Relaxed structures: InAl3N4

In InAl3N4, one In atom in 4 was replaced by Sc or Cd. All runs used one cell of 32 atoms, in which the atoms and the lattice relaxed.

Sc substituting for In in InAl3N4 (Cmmm), 1 in 4, relaxed in r2SCAN (VASP):
{"group": "Immm", "cell": {"a": 5.968, "b": 8.421, "c": 11.874}, "sites": [["Al", "2b", 0, 0.5, 0.5], ["Al", "2d", 0, 0.5, 0], ["Al", "4j", 0, 0.5, 0.2513], ["Al", "16o", 0.2495, 0.2494, 0.1245], ["In", "2c", 0, 0, 0.5], ["In", "4i", 0, 0, 0.2495], ["N", "4g", 0, 0.2571, 0], ["N", "4h", 0, 0.2608, 0.5], ["N", "8l", 0, 0.2612, 0.2509], ["N", "8m", 0.2271, 0.5, 0.125], ["N", "8m", 0.2308, 0.5, 0.3766], ["Sc", "2a", 0, 0, 0]]}

Sc substituting for In in InAl3N4 (Cmmm), 1 in 4, relaxed in PBEsol (VASP):
{"group": "Immm", "cell": {"a": 5.971, "b": 8.425, "c": 11.882}, "sites": [["Al", "2b", 0, 0.5, 0.5], ["Al", "2d", 0, 0.5, 0], ["Al", "4j", 0, 0.5, 0.2516], ["Al", "16o", 0.2493, 0.2494, 0.1245], ["In", "2c", 0, 0, 0.5], ["In", "4i", 0, 0, 0.2494], ["N", "4g", 0, 0.2567, 0], ["N", "4h", 0, 0.2608, 0.5], ["N", "8l", 0, 0.2612, 0.2509], ["N", "8m", 0.2271, 0.5, 0.1251], ["N", "8m", 0.2313, 0.5, 0.3769], ["Sc", "2a", 0, 0, 0]]}

Cd substituting for In in InAl3N4 (Cmmm), 1 in 4, spin-polarized, relaxed in r2SCAN (VASP):
{"group": "Immm", "cell": {"a": 5.977, "b": 8.481, "c": 11.913}, "sites": [["Al", "2b", 0, 0.5, 0.5], ["Al", "2d", 0, 0.5, 0], ["Al", "4j", 0, 0.5, 0.2468], ["Al", "16o", 0.2495, 0.2486, 0.1243], ["Cd", "2a", 0, 0, 0], ["In", "2c", 0, 0, 0.5], ["In", "4i", 0, 0, 0.2485], ["N", "4g", 0, 0.2644, 0], ["N", "4h", 0, 0.2602, 0.5], ["N", "8l", 0, 0.2591, 0.2485], ["N", "8m", 0.2197, 0.5, 0.3732], ["N", "8m", 0.2286, 0.5, 0.125]]}

Cd substituting for In in InAl3N4 (Cmmm), 1 in 4, spin-polarized, relaxed in PBEsol (VASP):
{"group": "Immm", "cell": {"a": 5.98, "b": 8.485, "c": 11.928}, "sites": [["Al", "2b", 0, 0.5, 0.5], ["Al", "2d", 0, 0.5, 0], ["Al", "4j", 0, 0.5, 0.2468], ["Al", "16o", 0.2495, 0.2484, 0.1242], ["Cd", "2a", 0, 0, 0], ["In", "2c", 0, 0, 0.5], ["In", "4i", 0, 0, 0.2486], ["N", "4g", 0, 0.2642, 0], ["N", "4h", 0, 0.2602, 0.5], ["N", "8l", 0, 0.2591, 0.2486], ["N", "8m", 0.2199, 0.5, 0.3732], ["N", "8m", 0.2286, 0.5, 0.125]]}
